Relaxed structures: Pd

Biaxial strain was applied to pure Pd in the (110) plane. Positive strain is tensile. The atoms and the rest of the lattice relaxed, so that the only stress is the imposed one.

Pd (Fm-3m), -1% biaxial strain in the (110) plane, relaxed in PBEsol (VASP):
{"group": "Immm", "cell": {"a": 2.711, "b": 2.772, "c": 3.835}, "sites": [["Pd", "2a", 0, 0, 0]]}

Pd (Fm-3m), -2% biaxial strain in the (110) plane, relaxed in PBEsol (VASP):
{"group": "Immm", "cell": {"a": 2.684, "b": 2.811, "c": 3.796}, "sites": [["Pd", "2a", 0, 0, 0]]}

Pd (Fm-3m), -3% biaxial strain in the (110) plane, relaxed in PBEsol (VASP):
{"group": "Immm", "cell": {"a": 2.657, "b": 2.854, "c": 3.757}, "sites": [["Pd", "2a", 0, 0, 0]]}

Pd (Fm-3m), -3% biaxial strain in the (110) plane, other dimensions held, relaxed in PBEsol (VASP):
{"group": "Immm", "cell": {"a": 2.657, "b": 2.739, "c": 3.757}, "sites": [["Pd", "2a", 0, 0, 0]]}
